Relaxed structures: Hf2Co2In

The outermost plane of Co on both faces of a (100) film of Hf2Co2In was replaced by Mn, Ni or Ir. The film has 10 atoms in its cell. They relaxed, at the in-plane lattice that an earlier step gave it.

A (100) film of Hf2Co2In, about 7 Å thick (on the ordered crystal's own axes), relaxed in PBEsol:
10
Lattice="7.0927 0 0 0 3.2056 0 0 0 18.8731" pbc="T T F"
Hf 4.553 0 6.647
Co 2.642 1.603 6.83
In 0.048 1.603 7.573
Co 4.522 1.603 8.547
Hf 2.421 0 8.859
Hf 5.967 0 10.014
Co 0.975 1.603 10.326
In 3.594 1.603 11.3
Co 6.188 1.603 12.043
Hf 1.006 0 12.227

A (100) film of Hf2Co2In, about 7 Å thick (on the ordered crystal's own axes), relaxed in r2SCAN:
10
Lattice="7.0927 0 0 0 3.2056 0 0 0 18.8731" pbc="T T F"
Hf 4.561 0 6.609
Co 2.644 1.603 6.777
In 0.041 1.603 7.547
Co 4.516 1.603 8.537
Hf 2.423 0 8.839
Hf 5.97 0 10.034
Co 0.97 1.603 10.336
In 3.587 1.603 11.326
Co 6.191 1.603 12.097
Hf 1.015 0 12.264

A (100) film of Hf2Co2In, about 7 Å thick (on the ordered crystal's own axes), with Mn for the outermost Co, spin-polarized, relaxed in PBEsol:
10
Lattice="7.0927 0 0 0 3.2056 0 0 0 18.5794" pbc="T T F"
Mn 2.544 1.603 6.333
Hf 4.768 0 6.531
In 0.06 1.603 7.499
Co 4.404 1.603 8.336
Hf 2.41 0 8.708
Hf 5.956 0 9.871
Co 0.858 1.603 10.243
In 3.606 1.603 11.081
Hf 1.221 0 12.049
Mn 6.09 1.603 12.247

A (100) film of Hf2Co2In, about 7 Å thick (on the ordered crystal's own axes), with Mn for the outermost Co, spin-polarized, relaxed in r2SCAN:
10
Lattice="7.0927 0 0 0 3.2056 0 0 0 18.5794" pbc="T T F"
Mn 2.494 1.603 6.12
Hf 4.807 0 6.494
In 0.059 1.603 7.504
Co 4.403 1.603 8.327
Hf 2.422 0 8.681
Hf 5.969 0 9.899
Co 0.857 1.603 10.252
In 3.605 1.603 11.076
Hf 1.26 0 12.085
Mn 6.041 1.603 12.46

A (100) film of Hf2Co2In, about 7 Å thick (on the ordered crystal's own axes), with Ni for the outermost Co, relaxed in PBEsol:
10
Lattice="7.0927 0 0 0 3.2056 0 0 0 18.5794" pbc="T T F"
Hf 4.645 0 6.54
Ni 2.607 1.603 6.674
In 0.069 1.603 7.391
Co 4.471 1.603 8.371
Hf 2.393 0 8.768
Hf 5.939 0 9.811
Co 0.925 1.603 10.208
In 3.615 1.603 11.188
Ni 6.154 1.603 11.905
Hf 1.099 0 12.039

A (100) film of Hf2Co2In, about 7 Å thick (on the ordered crystal's own axes), with Ni for the outermost Co, relaxed in r2SCAN:
10
Lattice="7.0927 0 0 0 3.2056 0 0 0 18.5794" pbc="T T F"
Hf 4.644 0 6.496
Ni 2.607 1.603 6.635
In 0.066 1.603 7.368
Co 4.474 1.603 8.35
Hf 2.395 0 8.757
Hf 5.941 0 9.823
Co 0.928 1.603 10.229
In 3.612 1.603 11.212
Ni 6.153 1.603 11.945
Hf 1.098 0 12.084

A (100) film of Hf2Co2In, about 7 Å thick (on the ordered crystal's own axes), with Ir for the outermost Co, relaxed in PBEsol:
10
Lattice="7.0927 0 0 0 3.2056 0 0 0 18.5794" pbc="T T F"
Hf 4.649 0 6.461
Ir 2.62 1.603 6.519
In 0.006 1.603 7.439
Co 4.51 1.603 8.41
Hf 2.399 0 8.718
Hf 5.946 0 9.862
Co 0.964 1.603 10.17
In 3.552 1.603 11.14
Hf 1.103 0 12.118
Ir 6.167 1.603 12.06

A (100) film of Hf2Co2In, about 7 Å thick (on the ordered crystal's own axes), with Ir for the outermost Co, relaxed in r2SCAN:
10
Lattice="7.0927 0 0 0 3.2056 0 0 0 18.5794" pbc="T T F"
Hf 4.654 0 6.423
Ir 2.624 1.603 6.477
In 0.001 1.603 7.419
Co 4.508 1.603 8.4
Hf 2.398 0 8.702
Hf 5.944 0 9.878
Co 0.962 1.603 10.179
In 3.548 1.603 11.161
Ir 6.17 1.603 12.102
Hf 1.108 0 12.157
